Crystal record: HfAuAg (I4mm)

The starting structure is a calculated one from the Open Quantum Materials Database.

The geometry is from r2SCAN (our DFT code, 500 eV cutoff) under symmetry constraints. Values from PBEsol (our DFT code) follow a separate relaxation.

Computing times, on virtual CPUs of a shared AMD EPYC server
Method | k-points | One run
r2SCAN (our DFT code) | 10×10×10 | 44 s on 1 CPU
r2SCAN (VASP) | 10×10×10 | not given
PBEsol (our DFT code) | 10×10×10 | 26 s on 1 CPU
LAK (VASP) | 10×10×10 | not given
HSE06 (our DFT code) | 8×8×8 | 69 s on 2 CPUs
HSE12s (our DFT code) | 8×8×8 | 84 s on 2 CPUs
One run is the wall time to compute the 3-atom cell from scratch, at fixed geometry with those k-points, plus any analysis of its bands, orbitals and charges, which differs between methods.

The plasma energy is the unscreened one, from the bands' slopes on the Fermi surface, which was sampled on a fine grid of its own, and not on the k-mesh. It is not the plasmon's energy, which is shifted by transitions between bands. Among metals that have been measured, Drude fits to optical data mostly come within 10% of such values for simple and noble metals. They are up to about 40% lower for transition metals and their compounds, and lower still for strongly correlated ones. The mean over directions is a root mean square. Spin-orbit coupling can matter with Au and Hf: in tests on metals with 5d elements, it lowered the plasma energy by 5% typically and 17% at most. The product ρλ of resistivity and mean free path follows from the Fermi surface alone, which was sampled on a fine grid of its own, and not on the k-mesh. It assumes one mean free path λ for all electrons, and gives neither ρ nor λ by itself. The smaller it is, the less resistivity a thin film's or wire's surfaces add. As a guide to real films it is rough: among metals that have been measured, fits to resistivity against thickness match it for some, and are larger for most, at times tenfold. The mean over directions is a harmonic one, and can be far from the value in any one direction: here the values in the basal plane and along c differ by a factor of up to 1.8. Spin-orbit coupling can matter with Au and Hf: in tests on W and Pt, it raised ρλ by 10 to 25%.

The crystal is tetragonal, I4mm (No. 107), with a = 3.537 Å, c = 8.793 Å. Its sites are Ag 2a (0, 0, 0.673); Hf 2a (0, 0, 0.000); Au 2a (0, 0, 0.335).

Property | r2SCAN | PBEsol
Formation energy (eV/atom) | −0.310 | −0.353
Volume per atom (Å³) | 18.33 | 17.92
Drude plasma energy (mean over directions), in eV | 2.42 | 2.39
Resistivity times mean free path, ρλ (mean over directions), in 10⁻¹⁶ Ω m² | 28.7 | 28.2

It has no band gap in r2SCAN, and the states at the Fermi level are mainly Hf d. It has none in HSE06 or HSE12s either. LAK in the program VASP disagrees on the formation energy, giving −0.169 eV/atom.

At 0 K, PBEsol finds an imaginary vibration in a supercell of 192 atoms, which may only come from too few k-points.